Relaxed structures: Ag5Au2

Biaxial strain was applied to Ag5Au2 in the (100) plane. Positive strain is tensile. Indices refer to the conventional cell of the ordered crystal (C2/m). On the cubic axes of the simpler crystal in which Au and Ag aren't told apart, (100) is of the type {522}. The atoms and the rest of the lattice relaxed, so that the only stress is the imposed one.

Ag5Au2 (C2/m), relaxed in r2SCAN (VASP):
{"group": "C2/m", "cell": {"a": 5.041, "b": 2.916, "c": 16.629, "beta": 95.62}, "sites": [["Ag", "2a", 0, 0, 0], ["Ag", "4i", 0.0718, 0.5, 0.7158], ["Ag", "4i", 0.2143, 0.5, 0.1425], ["Au", "4i", 0.1421, 0, 0.4267]]}

Ag5Au2 (C2/m), relaxed in PBEsol (VASP):
{"group": "C2/m", "cell": {"a": 4.976, "b": 2.874, "c": 16.45, "beta": 95.6}, "sites": [["Ag", "2a", 0, 0, 0], ["Ag", "4i", 0.0719, 0.5, 0.716], ["Ag", "4i", 0.2142, 0.5, 0.1423], ["Au", "4i", 0.1422, 0, 0.4268]]}

Ag5Au2 (C2/m), -2% biaxial strain in the (100) plane, relaxed in r2SCAN (VASP):
{"group": "C2/m", "cell": {"a": 5.178, "b": 2.856, "c": 16.297, "beta": 94.31}, "sites": [["Ag", "2a", 0, 0, 0], ["Ag", "4i", 0.0708, 0.5, 0.7159], ["Ag", "4i", 0.2145, 0.5, 0.1424], ["Au", "4i", 0.143, 0, 0.4268]]}

Ag5Au2 (C2/m), -2% biaxial strain in the (100) plane, relaxed in PBEsol (VASP):
{"group": "C2/m", "cell": {"a": 5.109, "b": 2.815, "c": 16.115, "beta": 94.28}, "sites": [["Ag", "2a", 0, 0, 0], ["Ag", "4i", 0.0709, 0.5, 0.7161], ["Ag", "4i", 0.2144, 0.5, 0.1422], ["Au", "4i", 0.143, 0, 0.4268]]}

Ag5Au2 (C2/m), -1% biaxial strain in the (100) plane, relaxed in r2SCAN (VASP):
{"group": "C2/m", "cell": {"a": 5.107, "b": 2.885, "c": 16.464, "beta": 94.92}, "sites": [["Ag", "2a", 0, 0, 0], ["Ag", "4i", 0.0712, 0.5, 0.7158], ["Ag", "4i", 0.2143, 0.5, 0.1425], ["Au", "4i", 0.1427, 0, 0.4268]]}

Ag5Au2 (C2/m), -1% biaxial strain in the (100) plane, relaxed in PBEsol (VASP):
{"group": "C2/m", "cell": {"a": 5.039, "b": 2.844, "c": 16.28, "beta": 94.93}, "sites": [["Ag", "2a", 0, 0, 0], ["Ag", "4i", 0.0715, 0.5, 0.7161], ["Ag", "4i", 0.2141, 0.5, 0.1422], ["Au", "4i", 0.1426, 0, 0.4268]]}

Ag5Au2 (C2/m), +1% biaxial strain in the (100) plane, relaxed in r2SCAN (VASP):
{"group": "C2/m", "cell": {"a": 4.986, "b": 2.943, "c": 16.8, "beta": 96.57}, "sites": [["Ag", "2a", 0, 0, 0], ["Ag", "4i", 0.0722, 0.5, 0.7158], ["Ag", "4i", 0.2143, 0.5, 0.1426], ["Au", "4i", 0.142, 0, 0.4266]]}

Ag5Au2 (C2/m), +1% biaxial strain in the (100) plane, relaxed in PBEsol (VASP):
{"group": "C2/m", "cell": {"a": 4.917, "b": 2.901, "c": 16.612, "beta": 96.44}, "sites": [["Ag", "2a", 0, 0, 0], ["Ag", "4i", 0.072, 0.5, 0.716], ["Ag", "4i", 0.2144, 0.5, 0.1423], ["Au", "4i", 0.1421, 0, 0.4267]]}

Ag5Au2 (C2/m), +2% biaxial strain in the (100) plane, relaxed in r2SCAN (VASP):
{"group": "C2/m", "cell": {"a": 4.931, "b": 2.972, "c": 16.967, "beta": 97.29}, "sites": [["Ag", "2a", 0, 0, 0], ["Ag", "4i", 0.0731, 0.5, 0.7159], ["Ag", "4i", 0.2143, 0.5, 0.1426], ["Au", "4i", 0.1412, 0, 0.4264]]}

Ag5Au2 (C2/m), +2% biaxial strain in the (100) plane, relaxed in PBEsol (VASP):
{"group": "C2/m", "cell": {"a": 4.863, "b": 2.93, "c": 16.777, "beta": 97.35}, "sites": [["Ag", "2a", 0, 0, 0], ["Ag", "4i", 0.0719, 0.5, 0.7161], ["Ag", "4i", 0.2149, 0.5, 0.1423], ["Au", "4i", 0.1421, 0, 0.4266]]}

Ag5Au2 (C2/m), +2% biaxial strain in the (100) plane, other dimensions held, relaxed in r2SCAN (VASP):
{"group": "C2/m", "cell": {"a": 5.043, "b": 2.972, "c": 16.965, "beta": 95.7}, "sites": [["Ag", "2a", 0, 0, 0], ["Ag", "4i", 0.0725, 0.5, 0.715], ["Ag", "4i", 0.2144, 0.5, 0.143], ["Au", "4i", 0.141, 0, 0.4269]]}

Ag5Au2 (C2/m), +2% biaxial strain in the (100) plane, other dimensions held, relaxed in PBEsol (VASP):
{"group": "C2/m", "cell": {"a": 4.979, "b": 2.93, "c": 16.776, "beta": 95.66}, "sites": [["Ag", "2a", 0, 0, 0], ["Ag", "4i", 0.0718, 0.5, 0.7152], ["Ag", "4i", 0.2146, 0.5, 0.1428], ["Au", "4i", 0.1418, 0, 0.4271]]}
